Relaxed structures: Sr2TaNbO7

In Sr2TaNbO7, every Sr atom was replaced by Ba or Pb. Each began in the structure of Sr2TaNbO7, and the atoms and the lattice relaxed within its symmetry.

Ba2TaNbO7 (Amm2), relaxed in PBEsol (VASP):
{"group": "Amm2", "cell": {"a": 5.838, "b": 4.032, "c": 27.209}, "sites": [["Ba", "2a", 0, 0, 0.4467], ["Ba", "2a", 0, 0, 0.705], ["Ba", "2b", 0.5, 0, 0.2955], ["Ba", "2b", 0.5, 0, 0.5525], ["Nb", "2a", 0, 0, 0.0564], ["Nb", "2a", 0, 0, 0.8382], ["O", "2a", 0, 0, 0.3477], ["O", "2a", 0, 0, 0.5498], ["O", "2b", 0.5, 0, 0.4504], ["O", "2b", 0.5, 0, 0.6519], ["O", "4c", 0.23, 0, 0.7923], ["O", "4c", 0.2496, 0, 0.1013], ["O", "4c", 0.2499, 0, 0.8987], ["O", "4c", 0.2509, 0, 0.0002], ["O", "4c", 0.2693, 0, 0.2079], ["Ta", "2b", 0.5, 0, 0.1613], ["Ta", "2b", 0.5, 0, 0.9439]]}

Pb2TaNbO7 (Amm2), unstable to distortion according to a learned potential, relaxed in PBEsol (VASP):
{"group": "Amm2", "cell": {"a": 5.735, "b": 3.978, "c": 26.919}, "sites": [["Nb", "2a", 0, 0, 0.0554], ["Nb", "2a", 0, 0, 0.8388], ["O", "2a", 0, 0, 0.3493], ["O", "2a", 0, 0, 0.55], ["O", "2b", 0.5, 0, 0.4504], ["O", "2b", 0.5, 0, 0.6508], ["O", "4c", 0.2333, 0, 0.7905], ["O", "4c", 0.2429, 0, 0.899], ["O", "4c", 0.2523, 0, 0.0007], ["O", "4c", 0.255, 0, 0.1017], ["O", "4c", 0.2662, 0, 0.2098], ["Pb", "2a", 0, 0, 0.4427], ["Pb", "2a", 0, 0, 0.7124], ["Pb", "2b", 0.5, 0, 0.2867], ["Pb", "2b", 0.5, 0, 0.5547], ["Ta", "2b", 0.5, 0, 0.1603], ["Ta", "2b", 0.5, 0, 0.9452]]}

Ba2TaNbO7 (Amm2), held on the lattice of Sr2TaNbO7, relaxed in r2SCAN (VASP):
{"group": "Amm2", "cell": {"a": 5.712, "b": 3.966, "c": 27.292}, "sites": [["Ba", "2a", 0, 0, 0.4462], ["Ba", "2a", 0, 0, 0.7005], ["Ba", "2b", 0.5, 0, 0.3], ["Ba", "2b", 0.5, 0, 0.5531], ["Nb", "2a", 0, 0, 0.0571], ["Nb", "2a", 0, 0, 0.8357], ["O", "2a", 0, 0, 0.3466], ["O", "2a", 0, 0, 0.5499], ["O", "2b", 0.5, 0, 0.4503], ["O", "2b", 0.5, 0, 0.653], ["O", "4c", 0.2318, 0, 0.7902], ["O", "4c", 0.2489, 0, 0.1028], ["O", "4c", 0.2507, 0, 0.0001], ["O", "4c", 0.251, 0, 0.8973], ["O", "4c", 0.2676, 0, 0.21], ["Ta", "2b", 0.5, 0, 0.1638], ["Ta", "2b", 0.5, 0, 0.9432]]}

Ba2TaNbO7 (Amm2), held on the lattice of Sr2TaNbO7, relaxed in PBEsol (VASP):
{"group": "Amm2", "cell": {"a": 5.685, "b": 3.951, "c": 27.218}, "sites": [["Ba", "2a", 0, 0, 0.4463], ["Ba", "2a", 0, 0, 0.7034], ["Ba", "2b", 0.5, 0, 0.2972], ["Ba", "2b", 0.5, 0, 0.553], ["Nb", "2a", 0, 0, 0.0566], ["Nb", "2a", 0, 0, 0.8367], ["O", "2a", 0, 0, 0.3472], ["O", "2a", 0, 0, 0.5493], ["O", "2b", 0.5, 0, 0.4508], ["O", "2b", 0.5, 0, 0.6523], ["O", "4c", 0.2327, 0, 0.7906], ["O", "4c", 0.2486, 0, 0.8977], ["O", "4c", 0.2505, 0, 0.0001], ["O", "4c", 0.2508, 0, 0.1023], ["O", "4c", 0.2667, 0, 0.2097], ["Ta", "2b", 0.5, 0, 0.1628], ["Ta", "2b", 0.5, 0, 0.9436]]}
